Mg3Hf3Cu3Zn2In (Imm2)

This crystal was derived from MgHfCuZn (F-43m) by replacing 33.3% of the Zn by In in an ordered pattern.

How was it computed?
PBEsol: plane-wave DFT (our DFT code), gave the structure
HSE06: hybrid DFT (our DFT code), relaxed for itself
PET-MAD-S 1.6: machine-learned potential, relaxed for itself

Computing times, on virtual CPUs of a shared AMD EPYC server
Method | k-points | One run
PBEsol (our DFT code) | 7×7×7 | 2.8 min on 1 CPU
r2SCAN (our DFT code) | 7×7×7 | 2.6 min on 1 CPU
HSE06 (our DFT code) | 7×7×7 | 1.8 min on 16 CPUs
PET-MAD-S 1.6 | n/a | under 1 s on 1 CPU
One run is the wall time to compute the 12-atom cell from scratch, at fixed geometry with those k-points, plus any analysis of its bands, orbitals and charges, which differs between methods.

HSE06 tends to make a metal's bands too wide and its moments too large, so a GGA is often nearer to measurement. The density of states is a broadened average over interpolated bands, and can be 20% or more from the value at the Fermi level itself.

Where are the atoms?
The crystal is orthorhombic (Imm2). Its primitive cell in POSCAR format:
Mg3Hf3Cu3Zn2In
1.0
0 -3.214 3.214
-6.4995 0 0
-3.2498 -3.2176 -6.4316
Mg Cu In Zn Hf
3 3 1 2 3
Direct
0.0027 0.0026 0.0055
0.3333 0.6555 0.6667
0.6639 0.3414 0.3278
0.4959 0.7501 0.9919
0.8333 0.4232 0.6667
0.1707 0.0753 0.3415
0.8333 0.913 0.6667
0.166 0.5866 0.3319
0.5007 0.2519 0.0014
0.6598 0.8312 0.3196
0.0069 0.4841 0.0138
0.3333 0.1852 0.6667

What does the calculation predict?
Formation energy (eV/atom): PBEsol gives −0.116, HSE06 gives −0.103, PET-MAD-S 1.6 gives −0.145
Volume per atom (Å³): PBEsol gives 16.80, HSE06 gives 17.44, PET-MAD-S 1.6 gives 16.89
Bulk modulus (GPa): PBEsol gives 101, PET-MAD-S 1.6 gives 101
Density of states within 0.4 eV of E_F (states/eV per atom): PBEsol gives 0.36, HSE06 gives 0.31
Shear modulus (GPa): PBEsol gives 46, PET-MAD-S 1.6 gives 48

It has no band gap in PBEsol. It has none in HSE06 either. Local-orbital rev-vdW-DF2 in the program CP2K has no result, as it failed a test of convergence.

What is known of its stability?
At 0 K, PBEsol finds no imaginary vibration at the zone centre.